Crystal record: La2Mg3Cd5 (Amm2)

La2Mg3Cd5 was modelled from LaCd4 (Cmcm; itself made from LaZn4 by substitution) by replacing 37.5% of the Cd by Mg in an ordered pattern.

Structure relaxed by PBEsol in the program VASP. Relaxed separately: the machine-learned potential PET-MAD-S 1.6.

Computing times, on virtual CPUs of a shared AMD EPYC server
Method | k-points | One run
PBEsol (VASP) | 6×5×6 | 4.7 min on 2 CPUs
PET-MAD-S 1.6 | n/a | under 1 s on 1 CPU
One run is the wall time to compute the 10-atom cell from scratch, at fixed geometry with those k-points, plus any analysis of its bands, orbitals and charges, which differs between methods.

The density of states is a broadened average over interpolated bands, and can be 20% or more from the value at the Fermi level itself.

{"space_group": "Amm2 (No. 38)", "abc_angstrom": [6.408, 6.957, 11.25], "angles": [90, 90, 90], "sites": [["Cd", "8f", 0.2481, 0.2076, 0.0001], ["Mg", "2b", 0.5, 0, 0.84], ["Mg", "2a", 0, 0, 0.4043], ["Mg", "2b", 0.5, 0, 0.5912], ["Cd", "2a", 0, 0, 0.1662], ["La", "2a", 0, 0, 0.7311], ["La", "2b", 0.5, 0, 0.2668]]}

Property | PBEsol | PET-MAD-S 1.6
Formation energy (eV/atom) | −0.178 | −0.220
Volume per atom (Å³) | 25.08 | 25.29
Bulk modulus (GPa) | n/a | 51
Density of states within 0.4 eV of E_F (states/eV per atom) | 0.70 | n/a

It has no band gap in PBEsol, and the states at the Fermi level are mainly La d and Cd p.

At 0 K, PET-MAD-S 1.6 finds no imaginary vibration in a supercell of 80 atoms.